Relaxed structures: GdNi5

In GdNi5, every Gd atom was replaced by Ca, La or Lu. Each began in the structure of GdNi5, and the atoms and the lattice relaxed within its symmetry.

CaNi5 (P6/mmm), held on the lattice of GdNi5, spin-polarized, relaxed in PBEsol (VASP):
{"group": "P6/mmm", "cell": {"a": 4.825, "c": 3.901}, "sites": [["Ca", "1a", 0, 0, 0], ["Ni", "2c", "1/3", "2/3", 0], ["Ni", "3g", 0, 0.5, 0.5]]}
